Relaxed structures: SrNiSnGe2

In SrNiSnGe2, every Sn atom was replaced by Al, Zn or Ga. Each began in the structure of SrNiSnGe2, and the atoms and the lattice relaxed within its symmetry.

SrNiSnGe2 (I4mm), relaxed in AM05 (VASP):
{"group": "I4mm", "cell": {"a": 4.489, "c": 10.171}, "sites": [["Ge", "4b", 0, 0.5, 0.2402], ["Ni", "2a", 0, 0, 0.657], ["Sn", "2a", 0, 0, 0.4108], ["Sr", "2a", 0, 0, 0.9977]]}

SrNiSnGe2 (I4mm), relaxed in BEEF-vdW (VASP):
{"group": "I4mm", "cell": {"a": 4.601, "c": 10.354}, "sites": [["Ge", "4b", 0, 0.5, 0.2407], ["Ni", "2a", 0, 0, 0.6573], ["Sn", "2a", 0, 0, 0.4087], ["Sr", "2a", 0, 0, 0.9986]]}

SrNiSnGe2 (I4mm), relaxed in r2SCAN+rVV10 (our DFT code):
{"group": "I4mm", "cell": {"a": 4.503, "c": 10.179}, "sites": [["Ge", "4b", 0, 0.5, 0.2409], ["Ni", "2a", 0, 0, 0.6567], ["Sn", "2a", 0, 0, 0.409], ["Sr", "2a", 0, 0, 0.9985]]}

SrNiSnGe2 (I4mm), relaxed in HSE06 (our DFT code):
{"group": "I4mm", "cell": {"a": 4.495, "c": 10.305}, "sites": [["Ge", "4b", 0, 0.5, 0.2406], ["Ni", "2a", 0, 0, 0.6569], ["Sn", "2a", 0, 0, 0.4101], ["Sr", "2a", 0, 0, 0.9976]]}

SrNiSnGe2 (I4mm), relaxed in BLYP (SIESTA):
{"group": "I4mm", "cell": {"a": 4.694, "c": 10.514}, "sites": [["Ge", "4b", 0, 0.5, 0.2399], ["Ni", "2a", 0, 0, 0.6583], ["Sn", "2a", 0, 0, 0.4099], ["Sr", "2a", 0, 0, 0.9981]]}

SrNiAlGe2 (I4mm), relaxed in PBEsol (our DFT code):
{"group": "I4mm", "cell": {"a": 4.345, "c": 9.909}, "sites": [["Al", "2a", 0, 0, 0.4067], ["Ge", "4b", 0, 0.5, 0.2459], ["Ni", "2a", 0, 0, 0.6459], ["Sr", "2a", 0, 0, 0.0014]]}

SrNiAlGe2 (I4mm), relaxed in AM05 (VASP):
{"group": "I4mm", "cell": {"a": 4.348, "c": 9.929}, "sites": [["Al", "2a", 0, 0, 0.4068], ["Ge", "4b", 0, 0.5, 0.2458], ["Ni", "2a", 0, 0, 0.646], ["Sr", "2a", 0, 0, 0.0014]]}

SrNiAlGe2 (I4mm), relaxed in BEEF-vdW (VASP):
{"group": "I4mm", "cell": {"a": 4.43, "c": 10.087}, "sites": [["Al", "2a", 0, 0, 0.4044], ["Ge", "4b", 0, 0.5, 0.2474], ["Ni", "2a", 0, 0, 0.6438], ["Sr", "2a", 0, 0, 0.0029]]}

SrNiAlGe2 (I4mm), relaxed in r2SCAN+rVV10 (our DFT code):
{"group": "I4mm", "cell": {"a": 4.364, "c": 9.928}, "sites": [["Al", "2a", 0, 0, 0.405], ["Ge", "4b", 0, 0.5, 0.2465], ["Ni", "2a", 0, 0, 0.6456], ["Sr", "2a", 0, 0, 0.0022]]}

SrNiAlGe2 (I4mm), relaxed in HSE06 (our DFT code):
{"group": "I4mm", "cell": {"a": 4.372, "c": 9.976}, "sites": [["Al", "2a", 0, 0, 0.406], ["Ge", "4b", 0, 0.5, 0.2457], ["Ni", "2a", 0, 0, 0.6475], ["Sr", "2a", 0, 0, 0.0011]]}

SrNiAlGe2 (I4mm), relaxed in BLYP (SIESTA):
{"group": "I4mm", "cell": {"a": 4.547, "c": 10.125}, "sites": [["Al", "2a", 0, 0, 0.4054], ["Ge", "4b", 0, 0.5, 0.2463], ["Ni", "2a", 0, 0, 0.6448], ["Sr", "2a", 0, 0, 0.0031]]}

SrNiZnGe2 (I4mm), relaxed in PBEsol (our DFT code):
{"group": "I4mm", "cell": {"a": 4.297, "c": 10.033}, "sites": [["Ge", "4b", 0, 0.5, 0.2461], ["Ni", "2a", 0, 0, 0.6484], ["Sr", "2a", 0, 0, 0.9988], ["Zn", "2a", 0, 0, 0.4065]]}

SrNiZnGe2 (I4mm), relaxed in AM05 (VASP):
{"group": "I4mm", "cell": {"a": 4.299, "c": 10.067}, "sites": [["Ge", "4b", 0, 0.5, 0.2461], ["Ni", "2a", 0, 0, 0.6484], ["Sr", "2a", 0, 0, 0.9988], ["Zn", "2a", 0, 0, 0.4066]]}

SrNiZnGe2 (I4mm), relaxed in BEEF-vdW (VASP):
{"group": "I4mm", "cell": {"a": 4.421, "c": 10.223}, "sites": [["Ge", "4b", 0, 0.5, 0.2454], ["Ni", "2a", 0, 0, 0.6496], ["Sr", "2a", 0, 0, 0.9988], ["Zn", "2a", 0, 0, 0.4067]]}

SrNiZnGe2 (I4mm), relaxed in r2SCAN+rVV10 (our DFT code):
{"group": "I4mm", "cell": {"a": 4.312, "c": 10.055}, "sites": [["Ge", "4b", 0, 0.5, 0.246], ["Ni", "2a", 0, 0, 0.6491], ["Sr", "2a", 0, 0, 0.9985], ["Zn", "2a", 0, 0, 0.4062]]}

SrNiZnGe2 (I4mm), relaxed in HSE06 (our DFT code):
{"group": "I4mm", "cell": {"a": 4.357, "c": 10.093}, "sites": [["Ge", "4b", 0, 0.5, 0.2441], ["Ni", "2a", 0, 0, 0.653], ["Sr", "2a", 0, 0, 0.9973], ["Zn", "2a", 0, 0, 0.4073]]}

SrNiZnGe2 (I4mm), relaxed in BLYP (SIESTA):
{"group": "I4mm", "cell": {"a": 4.535, "c": 10.188}, "sites": [["Ge", "4b", 0, 0.5, 0.2445], ["Ni", "2a", 0, 0, 0.65], ["Sr", "2a", 0, 0, 0.0002], ["Zn", "2a", 0, 0, 0.4068]]}

SrNiGaGe2 (I4mm), relaxed in PBEsol (our DFT code):
{"group": "I4mm", "cell": {"a": 4.324, "c": 9.971}, "sites": [["Ga", "2a", 0, 0, 0.4096], ["Ge", "4b", 0, 0.5, 0.2456], ["Ni", "2a", 0, 0, 0.6471], ["Sr", "2a", 0, 0, 0.998]]}

SrNiGaGe2 (I4mm), relaxed in AM05 (VASP):
{"group": "I4mm", "cell": {"a": 4.326, "c": 9.991}, "sites": [["Ga", "2a", 0, 0, 0.4096], ["Ge", "4b", 0, 0.5, 0.2456], ["Ni", "2a", 0, 0, 0.647], ["Sr", "2a", 0, 0, 0.9981]]}

SrNiGaGe2 (I4mm), relaxed in BEEF-vdW (VASP):
{"group": "I4mm", "cell": {"a": 4.428, "c": 10.187}, "sites": [["Ga", "2a", 0, 0, 0.4088], ["Ge", "4b", 0, 0.5, 0.2457], ["Ni", "2a", 0, 0, 0.6467], ["Sr", "2a", 0, 0, 0.9989]]}

SrNiGaGe2 (I4mm), relaxed in r2SCAN+rVV10 (our DFT code):
{"group": "I4mm", "cell": {"a": 4.34, "c": 9.986}, "sites": [["Ga", "2a", 0, 0, 0.4085], ["Ge", "4b", 0, 0.5, 0.2459], ["Ni", "2a", 0, 0, 0.6472], ["Sr", "2a", 0, 0, 0.9983]]}

SrNiGaGe2 (I4mm), relaxed in HSE06 (our DFT code):
{"group": "I4mm", "cell": {"a": 4.359, "c": 10.059}, "sites": [["Ga", "2a", 0, 0, 0.409], ["Ge", "4b", 0, 0.5, 0.245], ["Ni", "2a", 0, 0, 0.6492], ["Sr", "2a", 0, 0, 0.9977]]}

SrNiGaGe2 (I4mm), relaxed in BLYP (SIESTA):
{"group": "I4mm", "cell": {"a": 4.533, "c": 10.271}, "sites": [["Ga", "2a", 0, 0, 0.4101], ["Ge", "4b", 0, 0.5, 0.2446], ["Ni", "2a", 0, 0, 0.6478], ["Sr", "2a", 0, 0, 0.9987]]}

SrNiGaGe2 (I4mm), held on the lattice of SrNiSnGe2, relaxed in r2SCAN (our DFT code):
{"group": "I4mm", "cell": {"a": 4.523, "c": 10.222}, "sites": [["Ga", "2a", 0, 0, 0.4087], ["Ge", "4b", 0, 0.5, 0.2447], ["Ni", "2a", 0, 0, 0.6504], ["Sr", "2a", 0, 0, 0.9975]]}

SrNiGaGe2 (I4mm), held on the lattice of SrNiSnGe2, relaxed in PBEsol (our DFT code):
{"group": "I4mm", "cell": {"a": 4.482, "c": 10.167}, "sites": [["Ga", "2a", 0, 0, 0.4101], ["Ge", "4b", 0, 0.5, 0.2443], ["Ni", "2a", 0, 0, 0.6499], ["Sr", "2a", 0, 0, 0.9972]]}

SrNiGaGe2 (I4mm), held on the lattice of SrNiSnGe2, relaxed in AM05 (VASP):
{"group": "I4mm", "cell": {"a": 4.489, "c": 10.171}, "sites": [["Ga", "2a", 0, 0, 0.4099], ["Ge", "4b", 0, 0.5, 0.2443], ["Ni", "2a", 0, 0, 0.65], ["Sr", "2a", 0, 0, 0.9974]]}

SrNiGaGe2 (I4mm), held on the lattice of SrNiSnGe2, relaxed in BEEF-vdW (VASP):
{"group": "I4mm", "cell": {"a": 4.601, "c": 10.354}, "sites": [["Ga", "2a", 0, 0, 0.4093], ["Ge", "4b", 0, 0.5, 0.2444], ["Ni", "2a", 0, 0, 0.65], ["Sr", "2a", 0, 0, 0.998]]}

SrNiGaGe2 (I4mm), held on the lattice of SrNiSnGe2, relaxed in r2SCAN+rVV10 (our DFT code):
{"group": "I4mm", "cell": {"a": 4.503, "c": 10.179}, "sites": [["Ga", "2a", 0, 0, 0.4088], ["Ge", "4b", 0, 0.5, 0.2447], ["Ni", "2a", 0, 0, 0.65], ["Sr", "2a", 0, 0, 0.9975]]}

SrNiGaGe2 (I4mm), held on the lattice of SrNiSnGe2, relaxed in HSE06 (our DFT code):
{"group": "I4mm", "cell": {"a": 4.495, "c": 10.306}, "sites": [["Ga", "2a", 0, 0, 0.4087], ["Ge", "4b", 0, 0.5, 0.244], ["Ni", "2a", 0, 0, 0.6521], ["Sr", "2a", 0, 0, 0.9971]]}

SrNiGaGe2 (I4mm), held on the lattice of SrNiSnGe2, relaxed in BLYP (SIESTA):
{"group": "I4mm", "cell": {"a": 4.693, "c": 10.517}, "sites": [["Ga", "2a", 0, 0, 0.4128], ["Ge", "4b", 0, 0.5, 0.2428], ["Ni", "2a", 0, 0, 0.6505], ["Sr", "2a", 0, 0, 0.997]]}
